Relaxed structures: Co2FeAl

Superlattices of Co2FeAl and Co2FeGa were built with (110) interfaces. Each has n planes of Al and then n of Ga, and n was varied. Each stands free: its atoms and lattice relaxed, so the two kinds of layer share one in-plane lattice. The two pure crystals are given unstrained, in the same structure.

Co2FeAl (Fm-3m), spin-polarized, relaxed in PBEsol (VASP):
{"group": "Fm-3m", "cell": {"a": 5.624}, "sites": [["Al", "4b", 0, 0, 0.5], ["Co", "8c", 0.25, 0.25, 0.25], ["Fe", "4a", 0, 0, 0]]}

Co2FeAl (Fm-3m), spin-polarized, relaxed in LDA (our DFT code):
{"group": "Fm-3m", "cell": {"a": 5.561}, "sites": [["Al", "4b", 0, 0, 0.5], ["Co", "8c", 0.25, 0.25, 0.25], ["Fe", "4a", 0, 0, 0]]}

Co4Fe2AlGa (P4/mmm), 1 + 1 superlattice, spin-polarized, relaxed in PBEsol (VASP):
{"group": "P4/mmm", "cell": {"a": 3.979, "c": 5.634}, "sites": [["Al", "1c", 0.5, 0.5, 0], ["Co", "4i", 0, 0.5, 0.2494], ["Fe", "1a", 0, 0, 0], ["Fe", "1d", 0.5, 0.5, 0.5], ["Ga", "1b", 0, 0, 0.5]]}

Co4Fe2AlGa (P4/mmm), 1 + 1 superlattice, spin-polarized, relaxed in LDA (our DFT code):
{"group": "P4/mmm", "cell": {"a": 3.935, "c": 5.57}, "sites": [["Al", "1c", 0.5, 0.5, 0], ["Co", "4i", 0, 0.5, 0.2495], ["Fe", "1a", 0, 0, 0], ["Fe", "1d", 0.5, 0.5, 0.5], ["Ga", "1b", 0, 0, 0.5]]}

Co4Fe2AlGa (Pmmn), 2 + 2 superlattice, spin-polarized, relaxed in LDA (our DFT code):
{"group": "Pmmn", "origin": 2, "cell": {"a": 3.938, "b": 5.559, "c": 7.877}, "sites": [["Al", "2b", 0.25, 0.75, 0.625], ["Co", "4e", 0.25, 0.5, 0.8744], ["Co", "4e", 0.25, 0.5002, 0.3752], ["Fe", "2a", 0.25, 0.25, 0.126], ["Fe", "2a", 0.25, 0.25, 0.6239], ["Ga", "2b", 0.25, 0.75, 0.1246]]}

Co4Fe2AlGa (Pmmn), 2 + 2 superlattice, spin-polarized, relaxed in r2SCAN (our DFT code):
{"group": "Pmmn", "origin": 2, "cell": {"a": 4.005, "b": 5.668, "c": 8.013}, "sites": [["Al", "2b", 0.25, 0.75, 0.625], ["Co", "4e", 0.25, 0.0001, 0.3755], ["Co", "4e", 0.25, 0.5002, 0.8742], ["Fe", "2a", 0.25, 0.25, 0.1259], ["Fe", "2a", 0.25, 0.25, 0.624], ["Ga", "2b", 0.25, 0.75, 0.1247]]}
